Cu2CdSnS2Se2 (C2)

Cu2CdSnS2Se2 was built from Cu2CdSnS2Se2 (Fmm2) by rearranging the S and Se atoms into a pattern of space group C2.

Method
Structure relaxed by HSE06 in the program VASP. Also run on that structure: G0W0@r2SCAN (VASP). Relaxed separately: r2SCAN (VASP).

Computing times, on virtual CPUs of a shared Intel Xeon server
Method | k-points | One run
HSE06 (VASP) | 2×2×2 | 8.2 min on 16 CPUs
r2SCAN (VASP) | 4×4×4 | 4.9 min on 16 CPUs
rMS-RPBEl (VASP) | 4×4×4 | 9.4 min on 6 CPUs
G0W0@r2SCAN (VASP) | 2×2×2 | 23 min on 16 CPUs
evGW0@r2SCAN (VASP) | 2×2×1 | 24 min on 16 CPUs
One run is the wall time to compute the 16-atom cell from scratch, at fixed geometry with those k-points, plus any analysis of its bands, orbitals and charges, which differs between methods. Semilocal runs correct the energies, forces and stresses of HSE06 (VASP) for a coarse k-mesh, and a single run's time leaves them out.

The G0W0@r2SCAN gap is rough, as its basis and k-mesh aren't fully converged. The formation energy's elemental references include the S8 molecule. The HSE06 k-mesh is coarse, which can put its gap about 0.1 eV off.

Structure
The crystal is monoclinic (C2). Its primitive cell in POSCAR format:
Cu2CdSnS2Se2
1.0
-4.0598 0.0023 5.6138
-4.0598 0.0023 -5.6138
0.0046 -8.1238 0
S Se Cu Cd Sn
4 4 4 2 2
Direct
0.8914 0.1027 0.2612
0.3973 0.6086 0.2388
0.8632 0.6107 0.4946
0.8893 0.6368 0.0054
0.4028 0.6051 0.7578
0.8949 0.0972 0.7422
0.3643 0.1257 0.0068
0.3743 0.1357 0.4932
0.2615 0.2385 0.75
0.7592 0.7408 0.25
0.7805 0.7195 0.75
0.2394 0.2606 0.25
0.2532 0.7329 0.494
0.7671 0.2468 0.006
0.7594 0.2402 0.4954
0.2598 0.7406 0.0046

Stability
At 0 K, the machine-learned potential PET-MAD-S 1.6 finds no imaginary vibration in a supercell of 64 atoms. In HSE06 another ordering, of space group Pc, lies 3 meV/atom lower.

Properties
Method | Band gap (eV) | Formation energy (eV/atom) | Volume per atom (Å³)
HSE06 | 0.96 | −0.507 | 23.14
G0W0@r2SCAN | 0.32 | n/a | n/a
r2SCAN | 0.12 | −0.486 | 22.84

In HSE06 the valence edge is mainly Cu d and Se p. The self-consistent evGW0@r2SCAN in the program VASP gives a band gap of 0.36 eV.